Crystal record: WMoSiN (P3m1)

This crystal was modelled from WMoCN (P3m1; itself made from MoN by substitution) by replacing C by Si.

PBE: plane-wave DFT (VASP), gave the structure
MACE-MPA-0: machine-learned potential, relaxed for itself

Computing times, on virtual CPUs of a shared server
Method | k-points | One run
PBE (VASP) | 16×16×7 | 1.7 min on 1 CPU
MACE-MPA-0 | n/a | under 1 s on 1 CPU
One run is the wall time to compute the 4-atom cell from scratch, at fixed geometry with those k-points, plus any analysis of its bands, orbitals and charges, which differs between methods.

The density of states is a broadened average over interpolated bands, and can be 20% or more from the value at the Fermi level itself.

The crystal is trigonal (P3m1). Its primitive cell in extended XYZ format, in Å:
4
Lattice="1.4758 0 2.5561 -2.9515 0 0 0 -6.6282 0" pbc="T T T"
Si 0 -1.671 0
N 0 -4.991 1.704
Mo -1.476 -3.554 0.852
W -1.476 -6.355 0.852

Formation energy (eV/atom): PBE gives −0.139, MACE-MPA-0 gives −0.108
Volume per atom (Å³): PBE gives 12.50, MACE-MPA-0 gives 12.55
Density of states within 0.4 eV of E_F (states/eV per atom): PBE gives 0.62

It has no band gap in PBE, and the states at the Fermi level are mainly Mo d and W d.

At 0 K, MACE-MPA-0 finds a vibration that is very soft or unstable.